Relaxed structures: TiMoSTe3

In TiMoSTe3, every Ti atom was replaced by Zr, Sn, Hf or W. Each began in the structure of TiMoSTe3, and the atoms and the lattice relaxed within its symmetry.

SnMoSTe3 (P3m1), held on the lattice of TiMoSTe3, relaxed in rev-vdW-DF2 (VASP):
{"group": "P3m1", "cell": {"a": 3.534, "c": 13.472}, "sites": [["Mo", "1a", 0, 0, 0.7601], ["S", "1a", 0, 0, 0.0996], ["Sn", "1c", "2/3", "1/3", 0.2167], ["Te", "1a", 0, 0, 0.4026], ["Te", "1c", "2/3", "1/3", 0.6273], ["Te", "1c", "2/3", "1/3", 0.8938]]}
